Relaxed structures: Rb3OI

In Rb3OI, every Rb atom was replaced by K, Cs or Tl. Each began in the structure of Rb3OI, and the atoms and the lattice relaxed within its symmetry.

Rb3OI (Pm-3m), relaxed in N12 (VASP):
{"group": "Pm-3m", "cell": {"a": 5.594}, "sites": [["I", "1a", 0, 0, 0], ["O", "1b", 0.5, 0.5, 0.5], ["Rb", "3c", 0, 0.5, 0.5]]}

Rb3OI (Pm-3m), relaxed in LDA (ABINIT):
{"group": "Pm-3m", "cell": {"a": 5.398}, "sites": [["I", "1a", 0, 0, 0], ["O", "1b", 0.5, 0.5, 0.5], ["Rb", "3c", 0, 0.5, 0.5]]}

Rb3OI (Pm-3m), relaxed in revTPSS (VASP):
{"group": "Pm-3m", "cell": {"a": 5.63}, "sites": [["I", "1a", 0, 0, 0], ["O", "1b", 0.5, 0.5, 0.5], ["Rb", "3c", 0, 0.5, 0.5]]}

Rb3OI (Pm-3m), relaxed in HISS+SOC (our DFT code):
{"group": "Pm-3m", "cell": {"a": 5.556}, "sites": [["I", "1a", 0, 0, 0], ["O", "1b", 0.5, 0.5, 0.5], ["Rb", "3c", 0, 0.5, 0.5]]}

K3OI (Pm-3m), relaxed in N12 (VASP):
{"group": "Pm-3m", "cell": {"a": 5.302}, "sites": [["I", "1a", 0, 0, 0], ["K", "3c", 0, 0.5, 0.5], ["O", "1b", 0.5, 0.5, 0.5]]}

K3OI (Pm-3m), relaxed in revTPSS (VASP):
{"group": "Pm-3m", "cell": {"a": 5.352}, "sites": [["I", "1a", 0, 0, 0], ["K", "3c", 0, 0.5, 0.5], ["O", "1b", 0.5, 0.5, 0.5]]}

K3OI (Pm-3m), relaxed in HISS+SOC (our DFT code):
{"group": "Pm-3m", "cell": {"a": 5.289}, "sites": [["I", "1a", 0, 0, 0], ["K", "3c", 0, 0.5, 0.5], ["O", "1b", 0.5, 0.5, 0.5]]}

K3OI (Pm-3m), relaxed in LDA (CP2K):
{"group": "Pm-3m", "cell": {"a": 5.143}, "sites": [["I", "1a", 0, 0, 0], ["K", "3c", 0, 0.5, 0.5], ["O", "1b", 0.5, 0.5, 0.5]]}

Cs3OI (Pm-3m), relaxed in r2SCAN (our DFT code):
{"group": "Pm-3m", "cell": {"a": 5.87}, "sites": [["Cs", "3c", 0, 0.5, 0.5], ["I", "1a", 0, 0, 0], ["O", "1b", 0.5, 0.5, 0.5]]}

Cs3OI (Pm-3m), relaxed in N12 (VASP):
{"group": "Pm-3m", "cell": {"a": 5.89}, "sites": [["Cs", "3c", 0, 0.5, 0.5], ["I", "1a", 0, 0, 0], ["O", "1b", 0.5, 0.5, 0.5]]}

Cs3OI (Pm-3m), relaxed in LDA (ABINIT):
{"group": "Pm-3m", "cell": {"a": 5.658}, "sites": [["Cs", "3c", 0, 0.5, 0.5], ["I", "1a", 0, 0, 0], ["O", "1b", 0.5, 0.5, 0.5]]}

Cs3OI (Pm-3m), relaxed in revTPSS (VASP):
{"group": "Pm-3m", "cell": {"a": 5.915}, "sites": [["Cs", "3c", 0, 0.5, 0.5], ["I", "1a", 0, 0, 0], ["O", "1b", 0.5, 0.5, 0.5]]}

Cs3OI (Pm-3m), relaxed in HISS+SOC (our DFT code):
{"group": "Pm-3m", "cell": {"a": 5.843}, "sites": [["Cs", "3c", 0, 0.5, 0.5], ["I", "1a", 0, 0, 0], ["O", "1b", 0.5, 0.5, 0.5]]}

Tl3OI (Pm-3m), unstable to distortion according to a learned potential, relaxed in r2SCAN (our DFT code):
{"group": "Pm-3m", "cell": {"a": 5.326}, "sites": [["I", "1a", 0, 0, 0], ["O", "1b", 0.5, 0.5, 0.5], ["Tl", "3c", 0, 0.5, 0.5]]}

Tl3OI (Pm-3m), unstable to distortion according to a learned potential, relaxed in PBEsol (VASP):
{"group": "Pm-3m", "cell": {"a": 5.219}, "sites": [["I", "1a", 0, 0, 0], ["O", "1b", 0.5, 0.5, 0.5], ["Tl", "3c", 0, 0.5, 0.5]]}

Tl3OI (Pm-3m), unstable to distortion according to a learned potential, relaxed in N12 (VASP):
{"group": "Pm-3m", "cell": {"a": 5.296}, "sites": [["I", "1a", 0, 0, 0], ["O", "1b", 0.5, 0.5, 0.5], ["Tl", "3c", 0, 0.5, 0.5]]}

Tl3OI (Pm-3m), unstable to distortion according to a learned potential, relaxed in revTPSS (VASP):
{"group": "Pm-3m", "cell": {"a": 5.271}, "sites": [["I", "1a", 0, 0, 0], ["O", "1b", 0.5, 0.5, 0.5], ["Tl", "3c", 0, 0.5, 0.5]]}

Tl3OI (Pm-3m), unstable to distortion according to a learned potential, relaxed in HISS+SOC (our DFT code):
{"group": "Pm-3m", "cell": {"a": 5.288}, "sites": [["I", "1a", 0, 0, 0], ["O", "1b", 0.5, 0.5, 0.5], ["Tl", "3c", 0, 0.5, 0.5]]}

Tl3OI (Pm-3m), unstable to distortion according to a learned potential, relaxed in HSE06 (VASP):
{"group": "Pm-3m", "cell": {"a": 5.347}, "sites": [["I", "1a", 0, 0, 0], ["O", "1b", 0.5, 0.5, 0.5], ["Tl", "3c", 0, 0.5, 0.5]]}

Tl3OI (Pm-3m), unstable to distortion according to a learned potential, relaxed in LDA (CP2K):
{"group": "Pm-3m", "cell": {"a": 5.167}, "sites": [["I", "1a", 0, 0, 0], ["O", "1b", 0.5, 0.5, 0.5], ["Tl", "3c", 0, 0.5, 0.5]]}

Cs3OI (Pm-3m), held on the lattice of Rb3OI, relaxed in r2SCAN (our DFT code):
{"group": "Pm-3m", "cell": {"a": 5.576}, "sites": [["Cs", "3c", 0, 0.5, 0.5], ["I", "1a", 0, 0, 0], ["O", "1b", 0.5, 0.5, 0.5]]}

Cs3OI (Pm-3m), held on the lattice of Rb3OI, relaxed in PBEsol (VASP):
{"group": "Pm-3m", "cell": {"a": 5.535}, "sites": [["Cs", "3c", 0, 0.5, 0.5], ["I", "1a", 0, 0, 0], ["O", "1b", 0.5, 0.5, 0.5]]}

Cs3OI (Pm-3m), held on the lattice of Rb3OI, relaxed in N12 (VASP):
{"group": "Pm-3m", "cell": {"a": 5.594}, "sites": [["Cs", "3c", 0, 0.5, 0.5], ["I", "1a", 0, 0, 0], ["O", "1b", 0.5, 0.5, 0.5]]}

Cs3OI (Pm-3m), held on the lattice of Rb3OI, relaxed in revTPSS (VASP):
{"group": "Pm-3m", "cell": {"a": 5.63}, "sites": [["Cs", "3c", 0, 0.5, 0.5], ["I", "1a", 0, 0, 0], ["O", "1b", 0.5, 0.5, 0.5]]}

Cs3OI (Pm-3m), held on the lattice of Rb3OI, relaxed in HISS+SOC (our DFT code):
{"group": "Pm-3m", "cell": {"a": 5.556}, "sites": [["Cs", "3c", 0, 0.5, 0.5], ["I", "1a", 0, 0, 0], ["O", "1b", 0.5, 0.5, 0.5]]}

Cs3OI (Pm-3m), held on the lattice of Rb3OI, relaxed in HSE06 (VASP):
{"group": "Pm-3m", "cell": {"a": 5.607}, "sites": [["Cs", "3c", 0, 0.5, 0.5], ["I", "1a", 0, 0, 0], ["O", "1b", 0.5, 0.5, 0.5]]}

Cs3OI (Pm-3m), held on the lattice of Rb3OI, relaxed in LDA (CP2K):
{"group": "Pm-3m", "cell": {"a": 5.434}, "sites": [["Cs", "3c", 0, 0.5, 0.5], ["I", "1a", 0, 0, 0], ["O", "1b", 0.5, 0.5, 0.5]]}
